Relaxed structures: K2TaNbO6

In K2TaNbO6, every Nb atom was replaced by P, V, As or Sb. Each began in the structure of K2TaNbO6, and the atoms and the lattice relaxed within its symmetry.

K2TaAsO6 (Fm-3m), relaxed in PBEsol (VASP):
{"group": "Fm-3m", "cell": {"a": 7.705}, "sites": [["As", "4a", 0, 0, 0], ["K", "8c", 0.25, 0.25, 0.25], ["O", "24e", 0, 0, 0.2417], ["Ta", "4b", 0, 0, 0.5]]}
